Relaxed structures: In7PAs4Sb2

One point defect at a time was put into In7PAs4Sb2: In vacancy (site 3 of 7); As-on-In antisite (site 3 of 7). The perfect cell has 42 atoms. Its lattice was held, and the atoms relaxed.

A neutral In vacancy (site 3 of 7) in In7PAs4Sb2 (R3m), 42-atom cell, spin-polarized, relaxed in r2SCAN:
41
Lattice="0 7.6001 -0.0001 -6.5821 -3.8 0.0001 0 -2.5337 25.1481" pbc="T T T"
As -0.002 -0.011 0.119
As -4.386 -0.005 0.151
As -2.197 3.797 0.15
In -4.387 -0.001 2.807
In -0.001 -0.005 2.787
In -2.195 3.8 2.806
P -4.392 -2.536 3.574
P -2.191 1.265 3.573
P 0 5.066 3.578
In -4.39 -2.534 6.152
In -2.192 1.267 6.152
In 0 5.071 6.158
As -2.197 -1.263 7.021
As -4.385 2.536 7.022
As 0.001 2.533 7.02
In -6.58 -1.263 9.684
In -2.19 -1.261 9.686
In -4.392 2.537 9.687
As -2.188 3.807 10.543
As -4.392 0.006 10.551
As 0 0.001 10.56
In -6.581 -3.93 13.22
In -4.511 0.079 13.205
In -2.068 3.88 13.194
Sb -4.376 -2.524 14.283
Sb -2.201 1.283 14.283
Sb 0 5.074 14.661
In -4.355 -2.537 17.16
In -2.215 1.291 17.16
Sb -1.737 -1.453 18.032
Sb -6.558 -0.845 18.03
Sb -4.863 2.309 18.034
In -2.166 -1.285 20.87
In -4.428 2.508 20.873
In 0 2.532 20.864
As -2.216 3.776 21.747
As -4.373 -0.025 21.759
As -0.004 0.01 21.786
In -4.377 -0.013 24.416
In -0.001 0.004 24.436
In -2.208 3.787 24.407

A neutral In vacancy (site 3 of 7) in In7PAs4Sb2 (R3m), 42-atom cell, spin-polarized, relaxed in PBEsol (doubtful: it relaxed to a cell whose proportions differ from the given one's by over 8%):
41
Lattice="0 7.5669 0.0011 -6.5534 -3.7835 -0.0005 0 -2.5188 25.0207" pbc="T T T"
As -4.369 -0.001 0.123
As 0 -0.003 0.088
As -2.184 3.782 0.123
In -4.37 0.001 2.783
In 0 -0.001 2.76
In -2.183 3.785 2.784
P -4.372 -2.523 3.547
P -2.182 1.26 3.547
P 0 5.048 3.556
In -4.371 -2.521 6.122
In -2.182 1.262 6.123
In 0 5.05 6.135
As -2.19 -1.257 7.003
As -4.363 2.526 7.004
As 0 2.522 7.003
In -2.187 -1.258 9.667
In -4.366 2.526 9.668
In 0 2.523 9.667
As -4.379 0.008 10.541
As 0 -0.01 10.539
As -2.174 3.792 10.541
In 0 -0.12 13.193
In -4.489 0.078 13.194
In -2.065 3.861 13.194
Sb -4.366 -2.512 14.268
Sb -2.187 1.271 14.269
Sb 0 5.059 14.684
In -4.369 -2.522 17.159
In -2.184 1.262 17.16
Sb -1.687 -1.549 17.867
Sb -4.867 2.234 17.868
Sb 0 3.1 17.864
In -2.152 -1.285 20.705
In -4.401 2.498 20.705
In 0 2.554 20.701
As -4.341 -0.022 21.598
As 0 0.028 21.599
As -2.212 3.762 21.598
In -4.357 -0.005 24.258
In 0 0.015 24.258
In -2.197 3.778 24.258

A neutral As-on-In antisite (site 3 of 7) in In7PAs4Sb2 (R3m), 42-atom cell, spin-polarized, relaxed in r2SCAN:
42
Lattice="0 7.6001 -0.0001 -6.5821 -3.8 0.0001 0 -2.5337 25.1481" pbc="T T T"
As -4.388 0.002 0.196
As 0 0.004 0.198
As -2.194 3.802 0.196
In -4.387 -0.001 2.846
In 0 0.001 2.847
In -2.195 3.799 2.846
P -4.388 -2.534 3.579
P -2.195 1.266 3.579
P 0 5.065 3.57
In -4.388 -2.534 6.145
In -2.194 1.266 6.145
In 0 5.066 6.134
As -2.191 -1.269 6.974
As -4.392 2.531 6.974
As 0 2.536 6.975
In -2.186 -1.275 9.618
In -4.397 2.525 9.618
In 0 2.54 9.618
As -4.375 -0.011 10.45
As -2.207 3.789 10.449
As 0 0.011 10.451
In -4.412 0.01 13.082
In -0.001 -0.032 13.084
In -2.171 3.81 13.081
Sb -4.389 -2.537 14.184
Sb -2.195 1.264 14.183
Sb -0.001 5.061 14.184
In -4.387 -2.531 16.996
In -2.193 1.269 16.996
As -6.581 1.269 17.135
Sb -2.14 -1.296 18.204
Sb -6.581 -1.202 18.203
Sb -4.44 2.504 18.204
In -2.184 -1.27 21.047
In -4.398 2.53 21.047
In 0 2.548 21.046
As -4.382 -0.001 21.868
As 0 0.009 21.867
As -2.199 3.799 21.868
In -4.389 0.002 24.522
In 0 0.002 24.521
In -2.193 3.803 24.522

A neutral As-on-In antisite (site 3 of 7) in In7PAs4Sb2 (R3m), 42-atom cell, spin-polarized, relaxed in PBEsol (doubtful: it relaxed to a cell whose proportions differ from the given one's by over 8%):
42
Lattice="0 7.5669 0.0011 -6.5534 -3.7835 -0.0005 0 -2.5188 25.0207" pbc="T T T"
As -4.368 0.003 0.194
As 0 0.006 0.197
As -2.185 3.786 0.195
In -4.368 -0.001 2.835
In 0 0.001 2.839
In -2.186 3.782 2.836
P -4.369 -2.523 3.55
P 0 5.043 3.54
P -2.185 1.261 3.55
In -4.369 -2.522 6.1
In -2.185 1.262 6.101
In 0 5.044 6.087
As -2.181 -1.263 6.926
As -4.373 2.521 6.926
As 0 2.526 6.929
In -2.175 -1.269 9.555
In -4.379 2.514 9.555
In 0 2.529 9.557
As -4.356 -0.011 10.387
As 0 0.011 10.39
As -2.198 3.772 10.386
In -4.394 0.012 13.001
In -0.001 -0.037 13.005
In -2.162 3.795 13
Sb -4.37 -2.525 14.124
Sb -2.185 1.259 14.124
Sb -0.002 5.036 14.142
In -4.368 -2.517 16.934
In -2.184 1.268 16.934
As -6.552 1.269 17.05
Sb -2.135 -1.283 18.122
Sb -6.552 -1.196 18.12
Sb -4.415 2.5 18.124
In -2.174 -1.26 20.954
In -4.378 2.524 20.955
In 0.001 2.542 20.954
As -4.361 0.003 21.763
As 0 0.017 21.761
As -2.191 3.786 21.764
In -4.371 0.007 24.406
In 0 0.008 24.404
In -2.182 3.791 24.407
